Relaxed structures: EuCuOSe

Films of EuCuOSe with (100) faces were cut to different thicknesses. Each has the bulk's composition, and bare surfaces. The in-plane lattice was held at the bulk's, and all atoms relaxed.

EuCuOSe (P4/nmm), spin-polarized, relaxed in PBEsol:
{"group": "P4/nmm", "origin": 2, "cell": {"a": 3.925, "c": 8.72}, "sites": [["Cu", "2a", 0.25, 0.75, 0], ["Eu", "2c", 0.25, 0.25, 0.6307], ["O", "2b", 0.25, 0.75, 0.5], ["Se", "2c", 0.25, 0.25, 0.1699]]}

EuCuOSe (P4/nmm), spin-polarized, relaxed in r2SCAN:
{"group": "P4/nmm", "origin": 2, "cell": {"a": 3.965, "c": 8.944}, "sites": [["Cu", "2a", 0.25, 0.75, 0], ["Eu", "2c", 0.25, 0.25, 0.628], ["O", "2b", 0.25, 0.75, 0.5], ["Se", "2c", 0.25, 0.25, 0.1662]]}

The (100) surface of EuCuOSe (P4/nmm), 3.9 Å film, spin-polarized, relaxed in PBEsol:
8
Lattice="3.9246 0 0 0 8.7199 0 0 0 14.9623" pbc="T T F"
Se 1.962 7.681 5.952
O 0 3.801 6.632
Cu 0 8.623 6.821
Eu 1.962 2.996 7.299
Eu 0 5.724 7.663
Cu 1.962 0.097 8.141
O 1.962 4.919 8.33
Se 0 1.039 9.011

The (100) surface of EuCuOSe (P4/nmm), 3.9 Å film, spin-polarized, relaxed in r2SCAN:
8
Lattice="3.9655 0 0 0 8.9411 0 0 0 14.9623" pbc="T T F"
Se 1.983 7.876 5.964
O 0 3.895 6.635
Cu 0 8.807 6.833
Eu 1.983 3.094 7.328
Eu 0 5.847 7.634
Cu 1.983 0.134 8.13
O 1.983 5.046 8.327
Se 0 1.065 8.999

The (100) surface of EuCuOSe (P4/nmm), 5.9 Å film, spin-polarized, relaxed in PBEsol:
12
Lattice="3.9246 0 0 0 8.7199 0 0 0 16.9246" pbc="T T F"
Se 1.962 7.464 6.242
O 0 4.28 6.47
Eu 1.962 3.323 6.612
Cu 0 8.527 6.984
Se 0 1.673 8.462
O 1.962 4.475 8.462
Eu 0 5.556 8.462
Cu 1.962 8.247 8.462
Cu 0 8.527 9.941
Eu 1.962 3.323 10.313
O 0 4.28 10.455
Se 1.962 7.464 10.683

The (100) surface of EuCuOSe (P4/nmm), 5.9 Å film, spin-polarized, relaxed in r2SCAN:
12
Lattice="3.9655 0 0 0 8.9411 0 0 0 16.9246" pbc="T T F"
Se 1.983 7.709 6.216
O 0 4.389 6.473
Eu 1.983 3.41 6.6
Cu 0 8.743 6.997
Se 0 1.696 8.462
O 1.983 4.589 8.462
Eu 0 5.674 8.462
Cu 1.983 8.379 8.462
Cu 0 8.743 9.928
Eu 1.983 3.41 10.324
O 0 4.389 10.451
Se 1.983 7.709 10.708

The (100) surface of EuCuOSe (P4/nmm), 7.8 Å film, spin-polarized, relaxed in PBEsol:
16
Lattice="3.9246 0 0 0 8.7199 0 0 0 18.8869" pbc="T T F"
O 0 3.99 6.416
Se 1.962 7.293 6.415
Eu 1.962 3.013 6.679
Cu 0 8.364 7.042
Eu 0 5.368 8.239
Cu 1.962 0.037 8.487
Se 0 1.533 8.528
O 1.962 4.247 8.463
O 0 4.473 10.424
Se 1.962 7.187 10.359
Cu 0 8.683 10.4
Eu 1.962 3.351 10.647
Cu 1.962 0.355 11.845
Eu 0 5.707 12.208
Se 0 1.427 12.472
O 1.962 4.73 12.471

The (100) surface of EuCuOSe (P4/nmm), 7.8 Å film, spin-polarized, relaxed in r2SCAN:
16
Lattice="3.9655 0 0 0 8.9411 0 0 0 18.8869" pbc="T T F"
O 0 4.054 6.398
Se 1.983 7.412 6.375
Eu 1.983 3.07 6.666
Cu 0 8.483 6.998
Eu 0 5.457 8.207
Cu 1.983 0.012 8.39
Se 0 1.469 8.486
O 1.983 4.336 8.458
O 0 4.605 10.429
Se 1.983 7.472 10.401
Cu 0 8.929 10.497
Eu 1.983 3.484 10.68
Cu 1.983 0.458 11.889
Eu 0 5.871 12.221
Se 0 1.529 12.512
O 1.983 4.887 12.489
